Relaxed structures: BaMoO4

In BaMoO4, a fraction x of the Ba atoms was replaced by Ca. Every composition used one cell of 12 atoms with 2 of these sites, and the atoms and the lattice relaxed.

BaCaMo2O8 (I-4), relaxed in HSE06 (VASP):
{"group": "I-4", "cell": {"a": 5.455, "c": 12.123}, "sites": [["Ba", "2a", 0, 0, 0], ["Ca", "2c", 0, 0.5, 0.25], ["Mo", "2b", 0, 0, 0.5], ["Mo", "2d", 0, 0.5, 0.75], ["O", "8g", 0.1169, 0.2393, 0.4173], ["O", "8g", 0.1469, 0.7311, 0.827]]}

CaMoO4 (I41/a), relaxed in HSE06 (VASP):
{"group": "I4_1/a", "origin": 2, "cell": {"a": 5.247, "c": 11.462}, "sites": [["Ca", "4b", 0, 0.25, 0.625], ["Mo", "4a", 0, 0.25, 0.125], ["O", "16f", 0.1463, 0.4914, 0.2087]]}
